Relaxed structures: TiHf2NbO8

Shear strain was applied to TiHf2NbO8 between [001] and [100]. The strain is the decrease of the right angle between them, in hundredths of a radian. Indices refer to the conventional cell of the ordered crystal (Cmm2). On the tetragonal axes of the simpler crystal in which Ti and Nb aren't told apart, [001] is of the type <001> and [100] is of the type <110>. Only the atoms relaxed in the strained cells.

TiHf2NbO8 (Cmm2), spin-polarized, relaxed in LDA (VASP):
{"group": "Cmm2", "cell": {"a": 6.65, "b": 6.697, "c": 6.182}, "sites": [["Hf", "2a", 0, 0, 0.7502], ["Hf", "2b", 0, 0.5, 0.0026], ["Nb", "2b", 0, 0.5, 0.4925], ["O", "4d", 0.1927, 0, 0.0086], ["O", "4d", 0.1976, 0, 0.4906], ["O", "4e", 0, 0.2999, 0.2589], ["O", "4e", 0, 0.3059, 0.7438], ["Ti", "2a", 0, 0, 0.2509]]}

TiHf2NbO8 (Cmm2), +1.5% shear strain between [001] and [100], spin-polarized, relaxed in LDA (VASP):
{"group": "Cm", "cell": {"a": 6.65, "b": 6.697, "c": 6.182, "beta": 90.86}, "sites": [["Hf", "2a", 0.0008, 0, 0.2498], ["Hf", "2a", 0.4999, 0, 0.9975], ["Nb", "2a", 0.4999, 0, 0.5075], ["O", "2a", 0.1924, 0, 0.9927], ["O", "2a", 0.1978, 0, 0.5118], ["O", "2a", 0.3026, 0.5, 0.5068], ["O", "2a", 0.3071, 0.5, 0.9901], ["O", "4b", 0.0005, 0.2998, 0.7411], ["O", "4b", 0.4996, 0.1941, 0.2562], ["Ti", "2a", 0.4992, 0.5, 0.7491]]}

TiHf2NbO8 (Cmm2), +3% shear strain between [001] and [100], spin-polarized, relaxed in LDA (VASP):
{"group": "Cm", "cell": {"a": 6.651, "b": 6.697, "c": 6.182, "beta": 91.72}, "sites": [["Hf", "2a", 0.0016, 0, 0.2498], ["Hf", "2a", 0.4999, 0, 0.9976], ["Nb", "2a", 0.4998, 0, 0.5076], ["O", "2a", 0.1923, 0, 0.9941], ["O", "2a", 0.1981, 0, 0.5142], ["O", "2a", 0.3027, 0.5, 0.5043], ["O", "2a", 0.3068, 0.5, 0.9887], ["O", "4b", 0.0011, 0.2998, 0.7411], ["O", "4b", 0.4992, 0.1941, 0.2562], ["Ti", "2a", 0.4984, 0.5, 0.7491]]}

TiHf2NbO8 (Cmm2), +4.5% shear strain between [001] and [100], spin-polarized, relaxed in LDA (VASP):
{"group": "Cm", "cell": {"a": 6.651, "b": 6.697, "c": 6.183, "beta": 92.58}, "sites": [["Hf", "2a", 0.0024, 0, 0.2498], ["Hf", "2a", 0.4998, 0, 0.9976], ["Nb", "2a", 0.4997, 0, 0.5077], ["O", "2a", 0.1922, 0, 0.9955], ["O", "2a", 0.1985, 0, 0.5166], ["O", "2a", 0.3028, 0.5, 0.5017], ["O", "2a", 0.3064, 0.5, 0.9872], ["O", "4b", 0.0016, 0.2997, 0.7412], ["O", "4b", 0.4988, 0.1941, 0.2563], ["Ti", "2a", 0.4976, 0.5, 0.749]]}
